Computed properties of Cs2PtCl5F (I4mm)

This crystal was modelled from Cs2PtF6 (Fm-3m) by replacing 83.3% of the F by Cl in an ordered pattern.

How was it computed?
Structure relaxed by r2SCAN in our DFT code. Also run on that structure: the hybrid HSEsol (VASP). Relaxed separately: PBEsol (our DFT code).

Computing times, on virtual CPUs of a shared Intel Xeon (Granite Rapids) server
Method | k-points | One run
r2SCAN (our DFT code) | 5×5×5 | 1.9 min on 1 CPU
PBEsol (our DFT code) | 5×5×5 | 90 s on 1 CPU
r2SCAN+SOC (our DFT code) | 5×5×5 | 2.6 min on 4 CPUs
HSEsol (VASP) | 3×3×3 | not given
One run is the wall time to compute the 9-atom cell from scratch, at fixed geometry with those k-points, plus any analysis of its bands, orbitals and charges, which differs between methods.

Spin-orbit coupling is left out of the properties listed below, though the crystal holds Pt.

Where are the atoms?
The crystal is tetragonal (I4mm). Its primitive cell in fractional coordinates:
a, b, c = 7.154, 7.26, 7.26 Å; α, β, γ = 59.03°, 60.48°, 60.48°
Cl 0.7746 0.2254 0.7643
Cl 0.2357 0.2254 0.7643
Cl 0.7746 0.7643 0.2254
Cl 0.2357 0.7643 0.2254
Cl 0.7794 0.2206 0.2206
F 0.1917 0.8083 0.8083
Cs 0.7534 0.7466 0.7466
Cs 0.2534 0.2466 0.2466
Pt 0.0016 0.9984 0.9984

What does the calculation predict?
Property | r2SCAN | HSEsol | PBEsol
Band gap (eV) | 2.33 | 3.43 | 1.99
Formation energy (eV/atom) | −1.658 | n/a | −1.486
Volume per atom (Å³) | 29.61 | n/a | 28.56
Bulk modulus (GPa) | n/a | n/a | 11
Harmonic-mean electron mass (m_e) | 1.068 | n/a | 0.982

In r2SCAN the gap is direct; the valence edge is mainly Cl p and Pt d; the conduction edge is mainly Cl p and Pt d. Local-orbital LDA in the program SIESTA disagrees on the volume per atom, giving 24.50 Å³.

What is known of its stability?
At 0 K, r2SCAN finds a vibration that is very soft or unstable. Its r2SCAN energy of mixing from Cs2PtF6 and Cs2PtCl6 in the Fm-3m structure is +16 meV/atom.